Relaxed structures: Hf5C4N

Films of Hf5C4N were cut with (100) or (110) faces. Each has the bulk's composition, and bare surfaces. Indices refer to the conventional cell of the ordered crystal (C2/m). On the cubic axes of the simpler crystal in which C and N aren't told apart, (100) is of the type {211} and (110) is of the type {321}. The in-plane lattice was held at the bulk's, and all atoms relaxed.

The (110) surface of Hf5C4N (C2/m), 12.3 Å film, relaxed in r2SCAN:
40
Lattice="5.657 0.0003 0 -1.8883 7.0566 0 0 0 24.6558" pbc="T T F"
C 2.839 4.274 6.627
Hf 0.9 0.874 6.677
C -0.074 6.189 7.176
Hf 3.722 2.503 7.25
Hf 0.989 4.15 7.632
N 4.845 0.562 7.733
Hf 3.746 5.48 8.225
C 1.876 1.976 8.284
C 4.681 3.487 8.909
Hf 0.932 7.032 8.944
C 1.855 5.051 9.498
Hf 0.012 1.529 9.597
Hf 2.817 3.03 10.215
C -0.946 6.553 10.193
N 3.774 1.014 10.793
Hf -0.013 4.548 10.776
C 0.943 2.51 11.397
Hf 2.836 6.036 11.383
Hf 1.876 0.482 12.013
C 3.764 4.022 12.013
Hf 4.72 2.039 12.642
C 0.944 5.555 12.642
C 5.653 0.01 13.259
Hf 1.872 3.541 13.273
N 2.822 1.507 13.863
Hf -0.936 5.029 13.88
Hf 1.891 6.547 14.441
C -0.003 3.023 14.463
Hf 0.927 0.991 15.059
C 2.853 4.526 15.158
Hf 3.776 2.545 15.712
C 0.027 6.09 15.747
C 4.721 0.545 16.372
Hf 0.962 4.097 16.431
N 1.751 1.958 16.923
Hf 3.719 5.427 17.024
Hf 2.874 0.017 17.406
C -0.875 3.387 17.48
Hf 0.039 1.646 17.979
C 1.869 5.303 18.029

The (110) surface of Hf5C4N (C2/m), 12.3 Å film, relaxed in PBEsol:
40
Lattice="5.6198 0 0 -1.8763 7.0096 0 0 0 24.6558" pbc="T T F"
Hf 0.909 0.88 6.705
C 2.822 4.247 6.655
C -0.067 6.142 7.198
Hf 3.7 2.471 7.285
N 4.813 0.558 7.743
Hf 0.976 4.118 7.683
C 1.863 1.972 8.317
Hf 3.726 5.454 8.265
C 4.658 3.467 8.928
Hf 0.929 6.991 8.979
C 1.845 5.016 9.517
Hf 0.012 1.515 9.616
Hf 2.801 3.006 10.228
C -0.943 6.506 10.196
N 3.748 1.005 10.802
Hf -0.012 4.515 10.791
C 0.937 2.496 11.406
Hf 2.815 5.998 11.392
Hf 1.867 0.483 12.018
C 3.742 3.997 12.018
Hf 4.686 2.021 12.638
C 0.935 5.515 12.638
C 5.616 0.007 13.249
Hf 1.861 3.515 13.264
N 2.805 1.498 13.854
Hf -0.931 4.998 13.865
Hf 1.875 6.506 14.428
C -0.001 3.006 14.46
Hf 0.921 0.988 15.04
C 2.831 4.497 15.139
Hf 3.747 2.522 15.677
C 0.018 6.046 15.728
C 4.689 0.532 16.339
Hf 0.951 4.059 16.391
N 1.74 1.945 16.912
Hf 3.7 5.394 16.973
Hf 2.853 0.032 17.371
C -0.876 3.371 17.457
Hf 0.023 1.624 17.951
C 1.854 5.266 18.001
